MoReS4 (C2/m)

The starting structure is that of MoS2 (P6_3/mmc), with 1/2 of the Mo replaced by Re in one ordered arrangement.

How was it computed?
PBE+D3(BJ): plane-wave DFT (VASP), gave the structure

Computing times, on virtual CPUs of a shared server
Method | k-points | One run
PBE+D3(BJ) (VASP) | 10×6×10 | 3.9 min on 12 CPUs
One run is the wall time to compute the 12-atom cell from scratch, at fixed geometry with those k-points, plus any analysis of its bands, orbitals and charges, which differs between methods.

The density of states is a broadened average over interpolated bands, and can be 20% or more from the value at the Fermi level itself. The formation energy's elemental references include the S8 molecule.

Where are the atoms?
data_MoReS4
_symmetry_space_group_name_H-M 'C2/m'
_symmetry_Int_Tables_number 12
_cell_length_a 24.686
_cell_length_b 3.113
_cell_length_c 5.447
_cell_angle_alpha 90
_cell_angle_beta 102.57
_cell_angle_gamma 90
loop_
_atom_site_label
_atom_site_fract_x
_atom_site_fract_y
_atom_site_fract_z
S1 0.1883 0 0.3531
S2 0.0618 0 0.2272
S3 0.307 0 0.1419
S4 0.4429 0 0.2749
Mo1 0.8748 0 0.0596
Re1 0.3752 0 0.5236

What does the calculation predict?
Property | PBE+D3(BJ)
Formation energy (eV/atom) | −0.707
Volume per atom (Å³) | 17.02
Density of states within 0.4 eV of E_F (states/eV per atom) | 0.41

It has no band gap in PBE+D3(BJ), and the states at the Fermi level are mainly Re d, Mo d and S p.